Trigonal V4CP2N from first principles

The starting structure is a calculated one from the Open Quantum Materials Database.

r2SCAN: meta-GGA DFT (our DFT code), gave the structure
PBEsol: plane-wave DFT (our DFT code), relaxed for itself

Computing times, on virtual CPUs of a shared AMD EPYC server
Method | k-points | One run
r2SCAN (our DFT code) | 13×13×3 | 20 s on 1 CPU
PBEsol (our DFT code) | 13×13×3 | 12 s on 1 CPU
r2SCAN+SOC (VASP) | 13×13×3 | not given
HSE06 (our DFT code) | 11×11×3 | 32 s on 4 CPUs
HSE12 (our DFT code) | 11×11×3 | 38 s on 4 CPUs
PBEsol+DMFT (w2dynamics) | 18×18×4 | not given
One run is the wall time to compute the 8-atom cell from scratch, at fixed geometry with those k-points, plus any analysis of its bands, orbitals and charges, which differs between methods. DMFT's k-points and times are for primitive cells, which can have fewer atoms, and one run covers its bands and all the iterations of its loop.

The formation energy's elemental references include diamond-cubic C and orthorhombic P. The resistivity is only the part that phonons cause in a perfect, ordered crystal, by the Boltzmann equation with harmonic phonons and no thermal expansion. In tests, half of 74 compounds measured 1.1 to 2 times r2SCAN's value, or 1.2 to 2.1 times PBEsol's, in part from their defects. A quarter measured more, carbides often several times as much, and a few about a third less than was computed. The mean over directions is the inverse of the mean conductivity, and is near a polycrystal's value.

{"space_group": "P-3m1 (No. 164)", "abc_angstrom": [3.061, 3.061, 10.812], "angles": [90, 90, 120], "sites": [["C", "1a", 0, 0, 0], ["N", "1b", 0, 0, 0.5], ["P", "2d", 0.6667, 0.3333, 0.2513], ["V", "2d", 0.3333, 0.6667, 0.0983], ["V", "2d", 0.3333, 0.6667, 0.4057]]}

Property | Method and value
Formation energy (eV/atom) | r2SCAN gives −0.897, PBEsol gives −0.922
Volume per atom (Å³) | r2SCAN gives 10.96, PBEsol gives 10.72
Resistivity from phonons at 300 K (mean over directions), in μΩ cm | r2SCAN gives 39.8, PBEsol gives 31.0
Bulk modulus (GPa) | PBEsol gives 246

It has no band gap in r2SCAN, and the states at the Fermi level are mainly V d. It has none in HSE06 or HSE12 either. Dynamical mean-field theory (PBEsol+DMFT in w2dynamics; U = 5.8 eV and J = 0.64 eV on V d; a static U of 6 eV on N p and 2 eV on P p) describes the paramagnet at 600 K. Such results depend on U and J, and some true Mott insulators stay metals. The paramagnet is a Fermi liquid. It has a mass enhancement of 1.3 and no large unscreened d moment.

At 0 K, r2SCAN finds no imaginary vibration in a supercell of 400 atoms.